CoNiAg2 (P-6m2)

CoNiAg2 was modelled from CoNiCu2 (P-6m2; itself made from NiCu by substitution) by replacing Cu by Ag.

Our DFT code relaxed the cell in PBEsol, with our DFT code's soft PAW datasets, plane waves to 420 eV, Gaussian smearing of 0.1 eV. That geometry also served for r2SCAN (VASP). A copy was also relaxed with the machine-learned potential SevenNet-l3i5.

Computing times, on virtual CPUs of a shared AMD EPYC server
Method | k-points | One run
PBEsol (our DFT code) | 18×18×2 | 1.9 min on 1 CPU
r2SCAN (VASP) | 18×18×2 | not given
HSE06 (our DFT code) | 15×15×2 | 71 s on 16 CPUs
SevenNet-l3i5 | n/a | under 1 s on 1 CPU
PBEsol+DMFT (w2dynamics) | 16×16×2 | not given
One run is the wall time to compute the 8-atom cell from scratch, at fixed geometry with those k-points, plus any analysis of its bands, orbitals and charges, which differs between methods. DMFT's k-points and times are for primitive cells, which can have fewer atoms, and one run covers its bands and all the iterations of its loop.

The density of states is a broadened average over interpolated bands, and can be 20% or more from the value at the Fermi level itself. The spins were started parallel, and another order may lie lower.

The crystal is hexagonal (P-6m2). Its primitive cell in POSCAR format:
CoNiAg2
1.0
2.6755 0 0
-1.3378 2.3171 0
0 0 17.682
Co Ni Ag
2 2 4
Direct
0.6667 0.3333 0.8736
0.6667 0.3333 0.1264
0.6667 0.3333 0.6238
0.6667 0.3333 0.3762
0 0 0.7474
0 0 0
0 0 0.2526
0 0 0.5

Property | PBEsol | SevenNet-l3i5 | r2SCAN
Formation energy (eV/atom) | 0.382 | 0.388 | n/a
Spin moment per atom (μB) | 0.50 | n/a | 0.57
Volume per atom (Å³) | 13.70 | 14.66 | n/a
Bulk modulus (GPa) | n/a | 138 | n/a
Density of states at E_F (states/eV per atom) | 1.08 | n/a | 0.71

It has no band gap in PBEsol, and the states at the Fermi level are mainly Co d and Ni d. Dynamical mean-field theory (PBEsol+DMFT in w2dynamics; U = 7.3 eV and J = 0.88 eV on Co d; U = 8.5 eV and J = 0.93 eV on Ni d) describes the paramagnet at 600 K. Such results depend on U and J. The paramagnet is a metal whose quasiparticles are damped, so its mass enhancement is rough. It has a mass enhancement of 5.1 and unscreened d moments of up to 1.6 μB.

At 0 K, SevenNet-l3i5 finds no imaginary vibration at the zone centre. In PBEsol it is unstable against its elements.